Relaxed structures: Rh2Pt7

One point defect at a time was put into Rh2Pt7: Rh vacancy; Pt vacancy (next to 10 Pt and 2 Rh). The perfect cell has 27 atoms. Its lattice was held, and the atoms relaxed.

Rh2Pt7 (P-31m), relaxed in r2SCAN+D3(BJ)-ATM:
{"group": "P-31m", "cell": {"a": 4.779, "c": 6.762}, "sites": [["Pt", "1a", 0, 0, 0], ["Pt", "6k", 0, 0.3347, 0.3298], ["Rh", "2c", "1/3", "2/3", 0]]}

A neutral Rh vacancy in Rh2Pt7 (P-31m), 27-atom cell, relaxed in r2SCAN:
{"group": "R32", "cell": {"a": 8.293, "c": 20.327}, "sites": [["Pt", "9d", 0, 0.6734, 0], ["Pt", "18f", 0.107, 0.2169, 0.893], ["Pt", "18f", 0.1103, 0.5545, 0.2238], ["Pt", "18f", 0.1103, 0.2212, 0.2232], ["Rh", "6c", 0, 0, 0.3333], ["Rh", "9d", 0, 0.3299, 0]]}

A neutral Rh vacancy in Rh2Pt7 (P-31m), 27-atom cell, relaxed in PBEsol:
{"group": "R32", "cell": {"a": 8.249, "c": 20.205}, "sites": [["Pt", "9e", 0, 0.6725, 0.5], ["Pt", "18f", 0.1073, 0.2173, 0.3928], ["Pt", "18f", 0.1102, 0.5545, 0.7238], ["Pt", "18f", 0.1104, 0.2213, 0.723], ["Rh", "6c", 0, 0, 0.1669], ["Rh", "9e", 0, 0.3308, 0.5]]}

A neutral Rh vacancy in Rh2Pt7 (P-31m), 27-atom cell, relaxed in r2SCAN+D3(BJ)-ATM:
{"group": "R32", "cell": {"a": 8.278, "c": 20.285}, "sites": [["Pt", "9d", 0, 0.6736, 0], ["Pt", "18f", 0.107, 0.2168, 0.893], ["Pt", "18f", 0.1103, 0.5545, 0.2237], ["Pt", "18f", 0.1103, 0.2213, 0.2232], ["Rh", "6c", 0, 0, 0.3333], ["Rh", "9d", 0, 0.3296, 0]]}

A neutral Pt vacancy (next to 10 Pt and 2 Rh) in Rh2Pt7 (P-31m), 27-atom cell, relaxed in r2SCAN:
26
Lattice="-2.3941 -4.1467 6.7758 4.7883 0 6.7758 -2.3941 4.1467 6.7758" pbc="T T T"
Pt -1.595 -2.76 4.542
Pt 0.815 -1.362 4.497
Pt -1.592 0 4.534
Pt 3.155 0 4.493
Pt 0.815 1.362 4.497
Pt -1.595 2.76 4.542
Rh -2.388 -1.392 6.782
Rh 2.399 -1.377 6.778
Pt 0.004 0 6.781
Rh -2.388 1.392 6.782
Rh 2.399 1.377 6.778
Pt -3.14 -2.79 9.009
Pt -0.803 -1.471 9.002
Pt -3.183 0 9.011
Pt 1.601 0 9.007
Pt -0.803 1.471 9.002
Pt -3.14 2.79 9.009
Pt 0.796 -1.397 11.307
Pt -1.599 0 11.312
Pt 0.796 1.397 11.307
Rh -2.418 -1.336 13.604
Pt -4.733 0 13.615
Pt -0.008 0 13.555
Rh -2.418 1.336 13.604
Pt -0.867 -1.348 15.782
Pt -0.867 1.348 15.782

A neutral Pt vacancy (next to 10 Pt and 2 Rh) in Rh2Pt7 (P-31m), 27-atom cell, relaxed in PBEsol:
26
Lattice="-2.3814 -4.1246 6.7351 4.7627 0 6.7351 -2.3814 4.1246 6.7351" pbc="T T T"
Pt -1.588 -2.746 4.512
Pt 0.809 -1.357 4.475
Pt -1.583 0 4.506
Pt 3.14 0 4.469
Pt 0.809 1.357 4.475
Pt -1.588 2.746 4.512
Rh -2.374 -1.388 6.743
Rh 2.386 -1.371 6.739
Pt 0.003 0 6.742
Rh -2.374 1.388 6.743
Rh 2.386 1.371 6.739
Pt -3.127 -2.774 8.958
Pt -0.798 -1.458 8.95
Pt -3.166 0 8.956
Pt 1.592 0 8.956
Pt -0.798 1.458 8.95
Pt -3.127 2.774 8.958
Pt 0.791 -1.39 11.238
Pt -1.591 0 11.24
Pt 0.791 1.39 11.238
Rh -2.4 -1.336 13.514
Pt -4.711 0 13.529
Pt -0.009 0 13.474
Rh -2.4 1.336 13.514
Pt -0.858 -1.343 15.689
Pt -0.858 1.343 15.689

A neutral Pt vacancy (next to 10 Pt and 2 Rh) in Rh2Pt7 (P-31m), 27-atom cell, relaxed in r2SCAN+D3(BJ)-ATM:
26
Lattice="-2.3895 -4.1388 6.7618 4.7791 0 6.7618 -2.3895 4.1388 6.7618" pbc="T T T"
Pt -1.592 -2.755 4.533
Pt 0.814 -1.358 4.486
Pt -1.589 0 4.524
Pt 3.149 0 4.483
Pt 0.814 1.358 4.486
Pt -1.592 2.755 4.533
Rh -2.384 -1.388 6.768
Rh 2.394 -1.375 6.764
Pt 0.004 0 6.767
Rh -2.384 1.388 6.768
Rh 2.394 1.375 6.764
Pt -3.134 -2.785 8.991
Pt -0.802 -1.468 8.983
Pt -3.176 0 8.994
Pt 1.598 0 8.988
Pt -0.802 1.468 8.983
Pt -3.134 2.785 8.991
Pt 0.794 -1.394 11.283
Pt -1.596 0 11.29
Pt 0.794 1.394 11.283
Pt -0.007 0 13.527
Rh -2.413 -1.332 13.578
Pt -4.724 0 13.587
Rh -2.413 1.332 13.578
Pt -0.865 -1.345 15.75
Pt -0.865 1.345 15.75
